Relaxed structures: Sr2MnCoO6

Shear strain was applied to Sr2MnCoO6 between [100] and [001]. The strain is the decrease of the right angle between them, in hundredths of a radian. Only the atoms relaxed in the strained cells.

Sr2MnCoO6 (P4/mmm), +1.8% shear strain between [100] and [001], spin-polarized, relaxed in PBE (VASP):
{"group": "P2/m", "cell": {"a": 3.805, "b": 3.805, "c": 7.821, "beta": 91.03}, "sites": [["Co", "1h", 0.5, 0.5, 0.5], ["Mn", "1e", 0.5, 0.5, 0], ["O", "1b", 0, 0.5, 0], ["O", "1d", 0.5, 0, 0], ["O", "1f", 0, 0.5, 0.5], ["O", "1g", 0.5, 0, 0.5], ["O", "2n", 0.4986, 0.5, 0.7546], ["Sr", "2m", 0.0008, 0, 0.2496]]}

Sr2MnCoO6 (P4/mmm), +3.6% shear strain between [100] and [001], spin-polarized, relaxed in PBE (VASP):
{"group": "P2/m", "cell": {"a": 3.805, "b": 3.805, "c": 7.822, "beta": 92.06}, "sites": [["Co", "1h", 0.5, 0.5, 0.5], ["Mn", "1e", 0.5, 0.5, 0], ["O", "1b", 0, 0.5, 0], ["O", "1d", 0.5, 0, 0], ["O", "1f", 0, 0.5, 0.5], ["O", "1g", 0.5, 0, 0.5], ["O", "2n", 0.4971, 0.5, 0.7547], ["Sr", "2m", 0.0017, 0, 0.2495]]}

Sr2MnCoO6 (P4/mmm), +5.4% shear strain between [100] and [001], spin-polarized, relaxed in PBE (VASP):
{"group": "P2/m", "cell": {"a": 3.806, "b": 3.805, "c": 7.823, "beta": 93.09}, "sites": [["Co", "1h", 0.5, 0.5, 0.5], ["Mn", "1e", 0.5, 0.5, 0], ["O", "1b", 0, 0.5, 0], ["O", "1d", 0.5, 0, 0], ["O", "1f", 0, 0.5, 0.5], ["O", "1g", 0.5, 0, 0.5], ["O", "2n", 0.4956, 0.5, 0.7547], ["Sr", "2m", 0.0025, 0, 0.2494]]}
